Relaxed structures: Sc2FeAg

Films of Sc2FeAg with (110) faces were cut to different thicknesses. Each has the bulk's composition, and bare surfaces. Indices refer to the conventional cell of the ordered crystal (P4/mmm). The in-plane lattice was held at the bulk's, and all atoms relaxed.

Sc2FeAg (P4/mmm), relaxed in LDA (our DFT code):
{"group": "P4/mmm", "cell": {"a": 3.058, "c": 6.926}, "sites": [["Ag", "1d", 0.5, 0.5, 0.5], ["Fe", "1c", 0.5, 0.5, 0], ["Sc", "2g", 0, 0, 0.2124]]}

The (110) surface of Sc2FeAg (P4/mmm), 4.4 Å film, relaxed in r2SCAN (our DFT code) (doubtful):
8
Lattice="7.0473 0 0 0 4.4442 0 0 0 15.1916" pbc="T T F"
Sc 1.669 2.222 6.31
Sc 5.379 2.222 6.31
Ag 3.524 0 6.677
Fe 0 0 7.3
Fe 0 2.222 7.892
Ag 3.524 2.222 8.515
Sc 1.669 0 8.882
Sc 5.379 0 8.882

The (110) surface of Sc2FeAg (P4/mmm), 4.4 Å film, relaxed in PBEsol (Quantum ESPRESSO) (doubtful):
8
Lattice="7.0159 0 0 0 4.382 0 0 0 15.1916" pbc="T T F"
Sc 1.647 2.191 6.332
Sc 5.369 2.191 6.332
Ag 3.508 0 6.694
Fe 0 0 7.252
Fe 0 2.191 7.94
Ag 3.508 2.191 8.497
Sc 1.647 0 8.859
Sc 5.369 0 8.859

The (110) surface of Sc2FeAg (P4/mmm), 4.4 Å film, relaxed in LDA (our DFT code) (doubtful):
8
Lattice="6.9253 0 0 0 4.3245 0 0 0 15.1916" pbc="T T F"
Sc 1.629 2.162 6.343
Sc 5.296 2.162 6.343
Ag 3.463 0 6.709
Fe 0 0 7.263
Fe 0 2.162 7.929
Ag 3.463 2.162 8.483
Sc 1.629 0 8.848
Sc 5.296 0 8.848

The (110) surface of Sc2FeAg (P4/mmm), 6.6 Å film, relaxed in r2SCAN (our DFT code) (doubtful):
12
Lattice="7.0473 0 0 0 4.4442 0 0 0 17.3833" pbc="T T F"
Sc 1.491 2.222 6.446
Sc 5.556 2.222 6.446
Ag 3.524 0 6.619
Fe 0 0 6.665
Sc 1.48 0 8.692
Sc 5.567 0 8.692
Fe 0 2.222 8.692
Ag 3.524 2.222 8.692
Fe 0 0 10.719
Ag 3.524 0 10.764
Sc 1.491 2.222 10.937
Sc 5.556 2.222 10.937

The (110) surface of Sc2FeAg (P4/mmm), 6.6 Å film, relaxed in PBEsol (Quantum ESPRESSO) (doubtful):
12
Lattice="7.0159 0 0 0 4.382 0 0 0 17.3833" pbc="T T F"
Sc 1.476 2.191 6.459
Sc 5.54 2.191 6.459
Ag 3.508 0 6.639
Fe 0 0 6.711
Sc 1.48 0 8.692
Sc 5.536 0 8.692
Fe 0 2.191 8.692
Ag 3.508 2.191 8.692
Fe 0 0 10.672
Ag 3.508 0 10.744
Sc 1.476 2.191 10.924
Sc 5.54 2.191 10.924

The (110) surface of Sc2FeAg (P4/mmm), 6.6 Å film, relaxed in LDA (our DFT code) (doubtful):
12
Lattice="6.9253 0 0 0 4.3245 0 0 0 17.3833" pbc="T T F"
Sc 1.461 2.162 6.482
Sc 5.464 2.162 6.482
Fe 0 0 6.744
Ag 3.463 0 6.681
Sc 1.462 0 8.692
Sc 5.463 0 8.692
Fe 0 2.162 8.692
Ag 3.463 2.162 8.692
Fe 0 0 10.639
Ag 3.463 0 10.702
Sc 1.461 2.162 10.901
Sc 5.464 2.162 10.901

The (110) surface of Sc2FeAg (P4/mmm), 8.8 Å film, relaxed in r2SCAN (our DFT code) (doubtful):
16
Lattice="7.0473 0 0 0 4.4442 0 0 0 19.5749" pbc="T T F"
Sc 1.487 2.222 6.416
Sc 5.561 2.222 6.416
Ag 3.524 0 6.614
Fe 0 0 6.687
Fe 0 2.222 8.635
Ag 3.524 2.222 8.634
Sc 1.486 0 8.684
Sc 5.561 0 8.684
Fe 0 0 10.94
Ag 3.524 0 10.941
Sc 1.486 2.222 10.891
Sc 5.561 2.222 10.891
Fe 0 2.222 12.888
Ag 3.524 2.222 12.961
Sc 1.487 0 13.159
Sc 5.561 0 13.159

The (110) surface of Sc2FeAg (P4/mmm), 8.8 Å film, relaxed in PBEsol (Quantum ESPRESSO) (doubtful):
16
Lattice="7.0159 0 0 0 4.382 0 0 0 19.5749" pbc="T T F"
Sc 1.474 2.191 6.445
Sc 5.542 2.191 6.445
Ag 3.508 0 6.646
Fe 0 0 6.759
Fe 0 2.191 8.629
Ag 3.508 2.191 8.641
Sc 1.486 0 8.7
Sc 5.53 0 8.7
Fe 0 0 10.946
Ag 3.508 0 10.934
Sc 1.486 2.191 10.875
Sc 5.53 2.191 10.875
Fe 0 2.191 12.816
Ag 3.508 2.191 12.928
Sc 1.474 0 13.13
Sc 5.542 0 13.13

The (110) surface of Sc2FeAg (P4/mmm), 8.8 Å film, relaxed in LDA (our DFT code) (doubtful):
16
Lattice="6.9253 0 0 0 4.3245 0 0 0 19.5749" pbc="T T F"
Sc 1.46 2.162 6.483
Sc 5.465 2.162 6.483
Ag 3.463 0 6.702
Fe 0 0 6.81
Fe 0 2.162 8.641
Sc 1.468 0 8.715
Sc 5.457 0 8.715
Ag 3.463 2.162 8.658
Fe 0 0 10.934
Ag 3.463 0 10.917
Sc 1.468 2.162 10.86
Sc 5.457 2.162 10.86
Fe 0 2.162 12.765
Ag 3.463 2.162 12.873
Sc 1.46 0 13.092
Sc 5.465 0 13.092
